Orthorhombic BaBiNiO4 from first principles

The starting structure is that of BaTlVO4 (Pnma), with V replaced by Ni, and Tl replaced by Bi.

VASP relaxed the atoms and the lattice in PBE+U, with PBE PAW potentials (O, Ni_pv, Ba_sv_GW, Bi), a 520 eV cutoff, Gaussian smearing of 0.05 eV, U = 6.2 eV on Ni d and 3×4×2 k-points along the computed cell's own vectors. r2SCAN was run once at that geometry, with no U, from the same starting spins. The spins are collinear and spin–orbit coupling is left out, so no moment has an orbital part. An atom's moment is the part within a sphere round it, so the atoms' moments needn't add up to the cell's. In a test, such moments on V to Ni lay typically 0.2 to 0.4 μB from measured ordered moments. In a test, a search of spin orders like the one below ended with antiparallel spins for three in four known antiferromagnets, and with parallel ones for seven in eight ferromagnets.

Computing times, on virtual CPUs of a shared Intel Xeon server
Method | k-points | Work | Runs | Total CPU time
PBE+U (VASP) | 3×4×2 | 1 cell of 28 atoms, relaxed | 14 | 15 h
r2SCAN (VASP) | 3×4×2 | 1 cell of 28 atoms, fixed geometry | 1 | 1.9 h
A total includes any relaxation, mostly from another method's geometry, and further runs for band edges, spin states, other properties or references, whose cells and meshes can differ.

A machine-learned potential finds that the relaxed structure, once disturbed, distorts and gains about 6 meV per atom or more. The PBE+U formation energy is against the pure elements, each relaxed by the same method but with no U on Ni. It includes the fitted corrections of Wang et al. (2021) that the Materials Project uses: −0.687 eV for each O and −2.541 eV for each Ni. In a test on known compounds, such values lay typically 0.05 eV per atom from measured enthalpies, and over 0.18 in one case of ten. It doesn't show whether the crystal is stable against other compounds.

Property | Method and value
Net spin moment of the 28-atom cell | PBE+U gives 0.00 μB, r2SCAN gives 0.00 μB
Formation energy | PBE+U gives −1.784 eV/atom
Volume | PBE+U gives 17.42 Å³ per atom

In PBE+U the state given has antiparallel spins that cancel, and a gap at the computed k-points. Its spins started with sizes of 3 μB on Ni. The crystal was first relaxed from a start with parallel spins, and two other patterns of signs were then tried at that geometry. The lower lay 6 meV per atom of Ni below the first state, so it was relaxed in its turn and is the one given. The first had parallel spins, with a net moment of 12.00 μB for this cell. So small a difference leaves the true order open. The relaxation kept the symmetry of the atoms and their starting spins. Any distortions of under 0.02 Å were then averaged out.

The crystal is orthorhombic (Pnma). Its 28-atom cell in POSCAR format:
BaBiNiO4
1.0
7.3023 0 0
0 5.9107 0
0 0 11.3013
O Ni Ba Bi
16 4 4 4
Direct
0.3458 0.75 0.069
0.6542 0.25 0.931
0.8458 0.75 0.431
0.1542 0.25 0.569
0.9562 0.75 0.9374
0.0438 0.25 0.0626
0.4562 0.75 0.5626
0.5438 0.25 0.4374
0.29 0.0199 0.8627
0.71 0.5199 0.1373
0.79 0.4801 0.6373
0.21 0.9801 0.3627
0.71 0.9801 0.1373
0.29 0.4801 0.8627
0.21 0.5199 0.3627
0.79 0.0199 0.6373
0.7018 0.75 0.576
0.2982 0.25 0.424
0.2018 0.75 0.924
0.7982 0.25 0.076
0.0304 0.75 0.1907
0.9696 0.25 0.8093
0.5304 0.75 0.3093
0.4696 0.25 0.6907
0.1466 0.75 0.5088
0.8534 0.25 0.4912
0.6466 0.75 0.9912
0.3534 0.25 0.0088

Spin moments in μB, in the same order of atoms:
PBE+U: −0.16 0.16 0.16 −0.16 −0.26 0.26 0.26 −0.26 −0.16 0.16 0.16 −0.16 0.16 −0.16 −0.16 0.16 2.01 −2.01 −2.01 2.01 0.00 0.00 0.00 0.00 0.02 −0.02 −0.02 0.02
r2SCAN: −0.21 0.21 0.21 −0.21 −0.30 0.30 0.30 −0.30 −0.20 0.20 0.20 −0.20 0.20 −0.20 −0.20 0.20 1.86 −1.86 −1.86 1.86 0.00 0.00 0.00 0.00 0.03 −0.03 −0.03 0.03